Relaxed structures: Cs2KIrO6

In Cs2KIrO6, every K atom was replaced by Li, Na or Rb. Each began in the structure of Cs2KIrO6, and the atoms and the lattice relaxed within its symmetry.

Cs2KIrO6 (Fm-3m), relaxed in HSE06 (VASP):
{"group": "Fm-3m", "cell": {"a": 9.054}, "sites": [["Cs", "8c", 0.25, 0.25, 0.25], ["Ir", "4b", 0, 0, 0.5], ["K", "4a", 0, 0, 0], ["O", "24e", 0, 0, 0.2972]]}

Cs2LiIrO6 (Fm-3m), unstable to distortion according to a learned potential, relaxed in HSE06 (VASP):
{"group": "Fm-3m", "cell": {"a": 8.546}, "sites": [["Cs", "8c", 0.25, 0.25, 0.25], ["Ir", "4b", 0, 0, 0.5], ["Li", "4a", 0, 0, 0], ["O", "24e", 0, 0, 0.2842]]}

Cs2NaIrO6 (Fm-3m), relaxed in HSE06 (VASP):
{"group": "Fm-3m", "cell": {"a": 8.726}, "sites": [["Cs", "8c", 0.25, 0.25, 0.25], ["Ir", "4b", 0, 0, 0.5], ["Na", "4a", 0, 0, 0], ["O", "24e", 0, 0, 0.2891]]}

Cs2RbIrO6 (Fm-3m), relaxed in HSE06 (VASP):
{"group": "Fm-3m", "cell": {"a": 9.234}, "sites": [["Cs", "8c", 0.25, 0.25, 0.25], ["Ir", "4b", 0, 0, 0.5], ["O", "24e", 0, 0, 0.3013], ["Rb", "4a", 0, 0, 0]]}
